Mn7Co (Cmmm)

Mn7Co was modelled from Fe7Ni (Cmmm; itself made from Fe by substitution) by replacing Ni by Co, then replacing Fe by Mn.

Method
The geometry is from PBEsol (VASP, 500 eV cutoff) under symmetry constraints. Values from the machine-learned potential MACE-MPA-0 follow a separate relaxation.

Computing times, on virtual CPUs of a shared Intel Xeon (Granite Rapids) server
Method | k-points | One run
PBEsol (VASP) | 8×8×9 | 3.6 min on 8 CPUs
MACE-MPA-0 | n/a | under 1 s on 1 CPU
One run is the wall time to compute the 8-atom cell from scratch, at fixed geometry with those k-points, plus any analysis of its bands, orbitals and charges, which differs between methods.

A machine-learned potential finds that this structure, once disturbed, distorts and gains at least 66 meV per atom. The formation energy's elemental references include antiferromagnetic fcc Mn. The spins were started parallel, and another order may lie lower.

Structure
The crystal is orthorhombic (Cmmm). Its primitive cell in JSON:
{"lattice_angstrom": [[2.8214, -3.9151, 0.0], [2.8214, 3.9151, 0.0], [0.0, 0.0, 3.9183]], "species": ["Mn", "Mn", "Mn", "Mn", "Mn", "Mn", "Mn", "Co"], "fractional": [[0.7539, 0.7539, 0.0], [0.2536, 0.7464, 0.0], [0.5, 0.5, 0.5], [0.0, 0.5, 0.5], [0.2461, 0.2461, 0.0], [0.7464, 0.2536, 0.0], [0.5, 0.0, 0.5], [0.0, 0.0, 0.5]]}

Properties
Property | PBEsol | MACE-MPA-0
Formation energy (eV/atom) | 0.091 | −0.011
Spin moment per atom (μB) | 1.17 | n/a
Volume per atom (Å³) | 10.82 | 11.13
Bulk modulus (GPa) | n/a | 88

It has no band gap in PBEsol, and the states at the Fermi level are mainly Mn d.

Stability
At 0 K, MACE-MPA-0 finds it unstable, with imaginary vibration in a supercell of 64 atoms (down to 53i cm⁻¹). In PBEsol it is unstable against its elements.